Cs2KRbCa4Sb4 (I4mm)

Cs2KRbCa4Sb4 was derived from CsRbCa2Bi2 (P4mm) by replacing Bi by Sb, then replacing 50% of the Rb by K in an ordered pattern.

How was it computed?
Structure relaxed by r2SCAN in our DFT code. Also run on that structure: the hybrid HSE06 (our DFT code) and the hybrid DSH+SOC (our DFT code). Relaxed separately: PBEsol (VASP).

Computing times, on virtual CPUs of a shared AMD EPYC server
Method | k-points | One run
r2SCAN (our DFT code) | 3×3×3 | 73 s on 1 CPU
PBEsol (VASP) | 3×3×3 | not given
SCAN+rVV10 (VASP) | 3×3×3 | not given
SCAN (VASP) | 3×3×3 | not given
HSE06 (our DFT code) | 2×2×2 | 61 s on 1 CPU
DSH+SOC (our DFT code) | 2×2×2 | 2.6 min on 4 CPUs
One run is the wall time to compute the 12-atom cell from scratch, at fixed geometry with those k-points, plus any analysis of its bands, orbitals and charges, which differs between methods. One run of DSH+SOC (our DFT code) leaves out the run for its permittivity.

DSH is the doubly screened hybrid on PBE, with full exact exchange at short range, a share 1/ε∞ at long range, and a range that follows from the valence electrons' density. By the cell's electronic permittivity in r2SCAN, 1/ε∞ is 18.2%.

Where are the atoms?
data_Cs2KRbCa4Sb4
_symmetry_space_group_name_H-M 'I4mm'
_symmetry_Int_Tables_number 107
_cell_length_a 7.654
_cell_length_b 7.654
_cell_length_c 17.229
_cell_angle_alpha 90
_cell_angle_beta 90
_cell_angle_gamma 90
loop_
_atom_site_label
_atom_site_fract_x
_atom_site_fract_y
_atom_site_fract_z
Ca1 0.2503 0.2503 0.3178
K1 0 0 0.1386
Rb1 0 0 0.6352
Cs1 0 0.5 0.0014
Sb1 0 0.5 0.2227
Sb2 0 0 0.4124
Sb3 0 0 0.9152

What is known of its stability?
At 0 K, r2SCAN finds no imaginary vibration at the zone centre.

What does the calculation predict?
Band gap (eV): r2SCAN gives 1.95, HSE06 gives 2.12, PBEsol gives 1.52, DSH+SOC gives 2.53
Formation energy (eV/atom): r2SCAN gives −1.007, PBEsol gives −0.814
Volume per atom (Å³): r2SCAN gives 42.06, PBEsol gives 40.52
Mean static permittivity: r2SCAN gives 11.2, PBEsol gives 12.4
Harmonic-mean electron mass (m_e): r2SCAN gives 0.644
Long-wavelength refractive index: r2SCAN gives 2.35, PBEsol gives 2.52

In r2SCAN the valence edge is mainly Sb p; the conduction edge is mainly K s, Rb s and Ca d.